Relaxed structures: SiO2

One point defect at a time was put into SiO2: O vacancy (site 1 of 2); Si vacancy; Li interstitial. The perfect cell has 36 atoms. Its lattice was held, and the atoms relaxed.

A neutral Li interstitial in SiO2 (P6322), 36-atom cell, relaxed in PBE (VASP):
{"group": "P321", "cell": {"a": 8.856, "c": 8.629}, "sites": [["Li", "1b", 0, 0, 0.5], ["O", "3e", 0, 0.6209, 0], ["O", "3f", 0, 0.2783, 0.5], ["O", "6g", 0.0469, 0.5247, 0.7164], ["O", "6g", 0.1419, 0.8556, 0.7688], ["O", "6g", 0.1901, 0.3837, 0.2387], ["Si", "6g", 0.0004, 0.3244, 0.6869], ["Si", "6g", 0.0008, 0.655, 0.1861]]}
